Relaxed structures: In

In pure In, every In atom was replaced by Al or Sn. Each began in the structure of In, and the atoms and the lattice relaxed within its symmetry.

In (Pm-3n), relaxed in PBEsol (Quantum ESPRESSO):
{"group": "Pm-3n", "cell": {"a": 5.901}, "sites": [["In", "2a", 0, 0, 0], ["In", "6c", 0, 0.5, 0.25]]}

In (Pm-3n), relaxed in PBEsol+D3(BJ) (GPAW):
{"group": "Pm-3n", "cell": {"a": 5.815}, "sites": [["In", "2a", 0, 0, 0], ["In", "6c", 0, 0.5, 0.25]]}

In (Pm-3n), relaxed in mBEEF (VASP):
{"group": "Pm-3n", "cell": {"a": 5.969}, "sites": [["In", "2a", 0, 0, 0], ["In", "6c", 0, 0.5, 0.25]]}

Al (Pm-3n), relaxed in PBEsol+D3(BJ) (GPAW):
{"group": "Pm-3n", "cell": {"a": 5.043}, "sites": [["Al", "2a", 0, 0, 0], ["Al", "6c", 0, 0.5, 0.25]]}

Al (Pm-3n), relaxed in mBEEF (VASP):
{"group": "Pm-3n", "cell": {"a": 5.088}, "sites": [["Al", "2a", 0, 0, 0], ["Al", "6c", 0, 0.5, 0.25]]}

Sn (Pm-3n), unstable to distortion according to a learned potential, relaxed in PBEsol+D3(BJ) (GPAW):
{"group": "Pm-3n", "cell": {"a": 5.894}, "sites": [["Sn", "2a", 0, 0, 0], ["Sn", "6c", 0, 0.5, 0.25]]}

Sn (Pm-3n), unstable to distortion according to a learned potential, relaxed in mBEEF (VASP):
{"group": "Pm-3n", "cell": {"a": 5.982}, "sites": [["Sn", "2a", 0, 0, 0], ["Sn", "6c", 0, 0.5, 0.25]]}

Sn (Pm-3n), unstable to distortion according to a learned potential, relaxed in HSE06 (VASP):
{"group": "Pm-3n", "cell": {"a": 6.049}, "sites": [["Sn", "2a", 0, 0, 0], ["Sn", "6c", 0, 0.5, 0.25]]}
